Relaxed structures: Ca3Mg7Zn2

In Ca3Mg7Zn2, one Zn atom in 8 was replaced by Ag or Au. All runs used one cell of 48 atoms, in which the atoms and the lattice relaxed.

Ca3Mg7Zn2 (R-3m), relaxed in r2SCAN:
{"group": "R-3m", "cell": {"a": 6.108, "c": 28.282}, "sites": [["Ca", "3a", 0, 0, 0], ["Ca", "6c", 0, 0, 0.1436], ["Mg", "3b", 0, 0, 0.5], ["Mg", "18h", 0.0017, 0.5009, 0.9235], ["Zn", "6c", 0, 0, 0.3335]]}

Ca3Mg7Zn2 (R-3m), relaxed in PBEsol:
{"group": "R-3m", "cell": {"a": 6.072, "c": 28.06}, "sites": [["Ca", "3a", 0, 0, 0], ["Ca", "6c", 0, 0, 0.1436], ["Mg", "3b", 0, 0, 0.5], ["Mg", "18h", 0.0023, 0.5012, 0.9231], ["Zn", "6c", 0, 0, 0.3336]]}

Ag substituting for Zn in Ca3Mg7Zn2 (R-3m), 1 in 8, relaxed in r2SCAN:
{"group": "R3m", "cell": {"a": 12.23, "c": 28.271}, "sites": [["Ag", "3a", 0, 0, 0.8334], ["Ca", "3a", 0, 0, 0.3565], ["Ca", "3a", 0, 0, 0.5], ["Ca", "3a", 0, 0, 0.6435], ["Ca", "9b", 0.1668, 0.3336, 0.8333], ["Ca", "9b", 0.1668, 0.3337, 0.977], ["Ca", "9b", 0.1669, 0.3338, 0.6898], ["Mg", "3a", 0, 0, 0.0003], ["Mg", "9b", 0.0003, 0.5002, 0.9999], ["Mg", "9b", 0.083, 0.1659, 0.2429], ["Mg", "9b", 0.0838, 0.1676, 0.0905], ["Mg", "9b", 0.1667, 0.0834, 0.7563], ["Mg", "9b", 0.1683, 0.0842, 0.9104], ["Mg", "18c", 0.0008, 0.2502, 0.5764], ["Mg", "18c", 0.0841, 0.4164, 0.0902], ["Zn", "3a", 0, 0, 0.1665], ["Zn", "9b", 0.1671, 0.3341, 0.4997], ["Zn", "9b", 0.1673, 0.3347, 0.1669]]}

Ag substituting for Zn in Ca3Mg7Zn2 (R-3m), 1 in 8, relaxed in PBEsol:
{"group": "R3m", "cell": {"a": 12.144, "c": 28.081}, "sites": [["Ag", "3a", 0, 0, 0.8335], ["Ca", "3a", 0, 0, 0.3564], ["Ca", "3a", 0, 0, 0.5], ["Ca", "3a", 0, 0, 0.6436], ["Ca", "9b", 0.0001, 0.5, 0.5], ["Ca", "9b", 0.1669, 0.3337, 0.9771], ["Ca", "9b", 0.1669, 0.3339, 0.6896], ["Mg", "3a", 0, 0, 0.0003], ["Mg", "9b", 0.0002, 0.5001, 0.9999], ["Mg", "9b", 0.0828, 0.1656, 0.2433], ["Mg", "9b", 0.0839, 0.1678, 0.0901], ["Mg", "9b", 0.1663, 0.0831, 0.756], ["Mg", "9b", 0.1684, 0.0842, 0.9106], ["Mg", "18c", 0.001, 0.2503, 0.5768], ["Mg", "18c", 0.0842, 0.4162, 0.0898], ["Zn", "3a", 0, 0, 0.1664], ["Zn", "9b", 0.167, 0.334, 0.4996], ["Zn", "9b", 0.1672, 0.3344, 0.167]]}

Au substituting for Zn in Ca3Mg7Zn2 (R-3m), 1 in 8, relaxed in r2SCAN:
{"group": "R3m", "cell": {"a": 12.231, "c": 28.221}, "sites": [["Au", "3a", 0, 0, 0.3334], ["Ca", "3a", 0, 0, 0.0001], ["Ca", "3a", 0, 0, 0.1448], ["Ca", "3a", 0, 0, 0.8558], ["Ca", "9b", 0.0002, 0.5001, 0.1433], ["Ca", "9b", 0.0019, 0.501, 0], ["Ca", "9b", 0.1671, 0.3343, 0.1898], ["Mg", "3a", 0, 0, 0.4995], ["Mg", "9b", 0.0832, 0.1665, 0.7423], ["Mg", "9b", 0.0839, 0.1678, 0.5907], ["Mg", "9b", 0.167, 0.334, 0.8336], ["Mg", "9b", 0.1672, 0.0836, 0.2589], ["Mg", "9b", 0.1683, 0.0842, 0.4078], ["Mg", "18c", 0.0007, 0.25, 0.0774], ["Mg", "18c", 0.0843, 0.4161, 0.5893], ["Zn", "3a", 0, 0, 0.6664], ["Zn", "9b", 0.0117, 0.5059, 0.6665], ["Zn", "9b", 0.1694, 0.3388, 0.6669]]}

Au substituting for Zn in Ca3Mg7Zn2 (R-3m), 1 in 8, relaxed in PBEsol:
{"group": "R3m", "cell": {"a": 12.145, "c": 28.04}, "sites": [["Au", "3a", 0, 0, 0.3335], ["Ca", "3a", 0, 0, 0], ["Ca", "3a", 0, 0, 0.1448], ["Ca", "3a", 0, 0, 0.8558], ["Ca", "9b", 0.0002, 0.5001, 0.1434], ["Ca", "9b", 0.0029, 0.5015, 0], ["Ca", "9b", 0.1672, 0.3343, 0.1897], ["Mg", "3a", 0, 0, 0.4996], ["Mg", "9b", 0.0831, 0.1661, 0.7428], ["Mg", "9b", 0.084, 0.168, 0.5904], ["Mg", "9b", 0.1669, 0.0834, 0.2583], ["Mg", "9b", 0.167, 0.334, 0.8336], ["Mg", "9b", 0.1685, 0.0843, 0.4084], ["Mg", "18c", 0.0009, 0.2501, 0.0777], ["Mg", "18c", 0.0845, 0.416, 0.5889], ["Zn", "3a", 0, 0, 0.6663], ["Zn", "9b", 0.011, 0.5055, 0.6664], ["Zn", "9b", 0.1693, 0.3385, 0.667]]}
